Trigonal Ga5Al3Se7S from first principles

The starting structure is that of GaSe (P6_3mc), with 3/8 of the Ga replaced by Al and 1/8 of the Se replaced by S in one ordered arrangement.

How was it computed?
The geometry is from r2SCAN+D3(BJ) (VASP, 450 eV cutoff) under symmetry constraints. Single-point runs followed with the hybrid HSE06+D3(BJ) (VASP). Values from rev-vdW-DF2 (VASP) follow a separate relaxation.

Computing times, on virtual CPUs of a shared Intel Xeon server
Method | k-points | One run
r2SCAN+D3(BJ) (VASP) | 7×7×1 | not given
r2SCAN+D3(BJ) (GPAW) | 7×7×1 | 93 s on 4 CPUs
rev-vdW-DF2 (VASP) | 7×7×1 | not given
r2SCAN (GPAW) | 7×7×1 | 3.1 min on 2 CPUs
HSE06+D3(BJ) (VASP) | 4×4×1 | not given
One run is the wall time to compute the 16-atom cell from scratch, at fixed geometry with those k-points, plus any analysis of its bands, orbitals and charges, which differs between methods.

The formation energy's elemental references include the S8 molecule.

Where are the atoms?
The crystal is trigonal (P3m1). Its primitive cell in fractional coordinates:
a, b, c = 3.727, 3.727, 32.192 Å; α, β, γ = 90°, 90°, 120°
Al 0.6667 0.3333 0.709
Al 0.3333 0.6667 0.2908
Al 0 0 0.9619
S 0.3333 0.6667 0.5732
Ga 0.3333 0.6667 0.2138
Ga 0 0 0.5421
Ga 0 0 0.039
Ga 0.6667 0.3333 0.7861
Ga 0 0 0.4665
Se 0 0 0.6737
Se 0.6667 0.3333 0.9266
Se 0.6667 0.3333 0.0756
Se 0 0 0.3263
Se 0 0 0.1773
Se 0 0 0.8227
Se 0.3333 0.6667 0.4303

What does the calculation predict?
Property | Method and value
Band gap (eV) | r2SCAN+D3(BJ) gives 1.25, HSE06+D3(BJ) gives 1.75, rev-vdW-DF2 gives 0.74
Formation energy (eV/atom) | r2SCAN+D3(BJ) gives −0.750, rev-vdW-DF2 gives −0.652
Volume per atom (Å³) | r2SCAN+D3(BJ) gives 24.20, rev-vdW-DF2 gives 24.56
Harmonic-mean electron mass (m_e) | rev-vdW-DF2 gives 0.198

In r2SCAN+D3(BJ) the valence edge is mainly Se p.

What is known of its stability?
At 0 K, the machine-learned potential PET-OMat-S+D3(BJ) finds no imaginary vibration in a supercell of 64 atoms.